Relaxed structures: Ti

In pure Ti, a fraction x of the Ti atoms was replaced by Ta. Every composition used one cell of 6 atoms, and the atoms and the lattice relaxed.

TaTi5 (P6/mmm), relaxed in PBEsol (VASP):
{"group": "P6/mmm", "cell": {"a": 4.558, "c": 5.547}, "sites": [["Ta", "1a", 0, 0, 0], ["Ti", "1b", 0, 0, 0.5], ["Ti", "4h", "1/3", "2/3", 0.2465]]}

Ta2Ti (P63/mmc), unstable to distortion according to a learned potential, relaxed in r2SCAN (VASP):
{"group": "P6_3/mmc", "cell": {"a": 4.78, "c": 5.414}, "sites": [["Ta", "2a", 0, 0, 0], ["Ta", "2d", "1/3", "2/3", 0.75], ["Ti", "2c", "1/3", "2/3", 0.25]]}

Ta2Ti (P63/mmc), unstable to distortion according to a learned potential, relaxed in PBEsol (VASP):
{"group": "P6_3/mmc", "cell": {"a": 4.712, "c": 5.403}, "sites": [["Ta", "2a", 0, 0, 0], ["Ta", "2d", "1/3", "2/3", 0.75], ["Ti", "2c", "1/3", "2/3", 0.25]]}

Ta5Ti (P-6m2), unstable to distortion according to a learned potential, relaxed in r2SCAN (VASP):
{"group": "P-6m2", "cell": {"a": 4.818, "c": 5.43}, "sites": [["Ta", "1c", "1/3", "2/3", 0], ["Ta", "1d", "1/3", "2/3", 0.5], ["Ta", "1e", "2/3", "1/3", 0], ["Ta", "2g", 0, 0, 0.2507], ["Ti", "1f", "2/3", "1/3", 0.5]]}

Ta5Ti (P-6m2), unstable to distortion according to a learned potential, relaxed in PBEsol (VASP):
{"group": "P-6m2", "cell": {"a": 4.763, "c": 5.404}, "sites": [["Ta", "1c", "1/3", "2/3", 0], ["Ta", "1d", "1/3", "2/3", 0.5], ["Ta", "1e", "2/3", "1/3", 0], ["Ta", "2g", 0, 0, 0.251], ["Ti", "1f", "2/3", "1/3", 0.5]]}
